Relaxed structures: HgO

In HgO, a fraction x of the Hg atoms was replaced by Cd. Every composition used one cell of 12 atoms with 6 of these sites, and the atoms and the lattice relaxed.

HgO (C2/c), relaxed in r2SCAN+D3(BJ) (VASP):
{"group": "C2/c", "cell": {"a": 6.359, "b": 3.519, "c": 6.566, "beta": 117.82}, "sites": [["Hg", "4d", 0.25, 0.25, 0.5], ["O", "4e", 0, 0.0932, 0.75]]}

HgO (C2/c), relaxed in rev-vdW-DF2 (VASP):
{"group": "C2/c", "cell": {"a": 6.389, "b": 3.573, "c": 6.606, "beta": 117.8}, "sites": [["Hg", "4d", 0.25, 0.25, 0.5], ["O", "4e", 0, 0.0921, 0.75]]}

CdHg5O6 (P-1), relaxed in rev-vdW-DF2 (VASP):
{"group": "P-1", "cell": {"a": 6.073, "b": 6.134, "c": 6.512, "alpha": 108.61, "beta": 98.31, "gamma": 117.4}, "sites": [["Cd", "1h", 0.5, 0.5, 0.5], ["Hg", "1a", 0, 0, 0], ["Hg", "2i", 0.1594, 0.8214, 0.506], ["Hg", "2i", 0.3351, 0.6745, 0.0002], ["O", "2i", 0.1516, 0.3936, 0.228], ["O", "2i", 0.222, 0.3221, 0.7032], ["O", "2i", 0.4706, 0.0534, 0.2774]]}

Cd2HgO3 (Cc), relaxed in rev-vdW-DF2 (VASP):
{"group": "Cc", "cell": {"a": 6.048, "b": 10.136, "c": 6.071, "beta": 113.1}, "sites": [["Cd", "4a", 0.4103, 0.2463, 0.9886], ["Cd", "4a", 0.4256, 0.4184, 0.5013], ["Hg", "4a", 0.4266, 0.0799, 0.5057], ["O", "4a", 0.1259, 0.1083, 0.7574], ["O", "4a", 0.1734, 0.4313, 0.7032], ["O", "4a", 0.1882, 0.2246, 0.2938]]}

Cd5HgO6 (C2/m), relaxed in r2SCAN+D3(BJ) (VASP):
{"group": "C2/m", "cell": {"a": 5.806, "b": 10.033, "c": 5.803, "beta": 109.73}, "sites": [["Cd", "2d", 0, 0.5, 0.5], ["Cd", "4g", 0, 0.3333, 0], ["Cd", "4h", 0, 0.1652, 0.5], ["Hg", "2a", 0, 0, 0], ["O", "4i", 0.2425, 0.5, 0.2576], ["O", "8j", 0.2455, 0.3292, 0.7471]]}

Cd5HgO6 (C2/m), relaxed in rev-vdW-DF2 (VASP):
{"group": "C2/m", "cell": {"a": 5.852, "b": 10.111, "c": 5.849, "beta": 109.75}, "sites": [["Cd", "2d", 0, 0.5, 0.5], ["Cd", "4g", 0, 0.3333, 0], ["Cd", "4h", 0, 0.1651, 0.5], ["Hg", "2a", 0, 0, 0], ["O", "4i", 0.2421, 0.5, 0.2582], ["O", "8j", 0.2458, 0.3291, 0.7472]]}
